Relaxed structures: FeIr3

In FeIr3, every Fe atom was replaced by Cr, Mn or Cu. Each began in the structure of FeIr3, and the atoms and the lattice relaxed within its symmetry.

FeIr3 (P2/m), spin-polarized, relaxed in PBEsol:
{"group": "P2/m", "cell": {"a": 4.607, "b": 2.683, "c": 4.609, "beta": 109.1}, "sites": [["Fe", "1a", 0, 0, 0], ["Ir", "1e", 0.5, 0.5, 0], ["Ir", "1f", 0, 0.5, 0.5], ["Ir", "1g", 0.5, 0, 0.5]]}

FeIr3 (P2/m), spin-polarized, relaxed in r2SCAN+rVV10:
{"group": "P2/m", "cell": {"a": 4.622, "b": 2.703, "c": 4.634, "beta": 108.71}, "sites": [["Fe", "1a", 0, 0, 0], ["Ir", "1e", 0.5, 0.5, 0], ["Ir", "1f", 0, 0.5, 0.5], ["Ir", "1g", 0.5, 0, 0.5]]}

FeIr3 (P2/m), spin-polarized, relaxed in HSE06:
{"group": "P2/m", "cell": {"a": 4.628, "b": 2.713, "c": 4.631, "beta": 108.13}, "sites": [["Fe", "1a", 0, 0, 0], ["Ir", "1e", 0.5, 0.5, 0], ["Ir", "1f", 0, 0.5, 0.5], ["Ir", "1g", 0.5, 0, 0.5]]}

CrIr3 (P2/m), spin-polarized, not the ground state, relaxed in r2SCAN:
{"group": "P2/m", "cell": {"a": 4.645, "b": 2.721, "c": 4.653, "beta": 109.01}, "sites": [["Cr", "1a", 0, 0, 0], ["Ir", "1e", 0.5, 0.5, 0], ["Ir", "1f", 0, 0.5, 0.5], ["Ir", "1g", 0.5, 0, 0.5]]}

CrIr3 (started in P2/m), spin-polarized, not the ground state, relaxed in PBEsol (doubtful: it relaxed to a cell whose proportions differ from the given one's by over 8%):
{"group": "Cmmm", "cell": {"a": 5.334, "b": 7.524, "c": 2.679}, "sites": [["Cr", "2a", 0, 0, 0], ["Ir", "2b", 0, 0.5, 0], ["Ir", "4f", 0.25, 0.25, 0.5]]}

CrIr3 (P2/m), spin-polarized, not the ground state, relaxed in r2SCAN+rVV10:
{"group": "P2/m", "cell": {"a": 4.631, "b": 2.712, "c": 4.638, "beta": 109.03}, "sites": [["Cr", "1a", 0, 0, 0], ["Ir", "1e", 0.5, 0.5, 0], ["Ir", "1f", 0, 0.5, 0.5], ["Ir", "1g", 0.5, 0, 0.5]]}

CrIr3 (P2/m), spin-polarized, not the ground state, relaxed in HSE06:
{"group": "P2/m", "cell": {"a": 4.65, "b": 2.715, "c": 4.653, "beta": 108.66}, "sites": [["Cr", "1a", 0, 0, 0], ["Ir", "1e", 0.5, 0.5, 0], ["Ir", "1f", 0, 0.5, 0.5], ["Ir", "1g", 0.5, 0, 0.5]]}

MnIr3 (P2/m), spin-polarized, relaxed in r2SCAN:
{"group": "P2/m", "cell": {"a": 4.661, "b": 2.729, "c": 4.676, "beta": 108.91}, "sites": [["Ir", "1e", 0.5, 0.5, 0], ["Ir", "1f", 0, 0.5, 0.5], ["Ir", "1g", 0.5, 0, 0.5], ["Mn", "1a", 0, 0, 0]]}

MnIr3 (P2/m), spin-polarized, relaxed in PBEsol:
{"group": "P2/m", "cell": {"a": 4.611, "b": 2.692, "c": 4.614, "beta": 109.11}, "sites": [["Ir", "1e", 0.5, 0.5, 0], ["Ir", "1f", 0, 0.5, 0.5], ["Ir", "1g", 0.5, 0, 0.5], ["Mn", "1a", 0, 0, 0]]}

MnIr3 (P2/m), spin-polarized, relaxed in r2SCAN+rVV10:
{"group": "P2/m", "cell": {"a": 4.645, "b": 2.72, "c": 4.66, "beta": 108.92}, "sites": [["Ir", "1e", 0.5, 0.5, 0], ["Ir", "1f", 0, 0.5, 0.5], ["Ir", "1g", 0.5, 0, 0.5], ["Mn", "1a", 0, 0, 0]]}

MnIr3 (P2/m), spin-polarized, relaxed in HSE06:
{"group": "P2/m", "cell": {"a": 4.666, "b": 2.727, "c": 4.683, "beta": 108.55}, "sites": [["Ir", "1e", 0.5, 0.5, 0], ["Ir", "1f", 0, 0.5, 0.5], ["Ir", "1g", 0.5, 0, 0.5], ["Mn", "1a", 0, 0, 0]]}

CuIr3 (Cmmm), relaxed in r2SCAN+rVV10:
{"group": "Cmmm", "cell": {"a": 5.321, "b": 7.657, "c": 2.673}, "sites": [["Cu", "2a", 0, 0, 0], ["Ir", "2b", 0, 0.5, 0], ["Ir", "4f", 0.25, 0.25, 0.5]]}
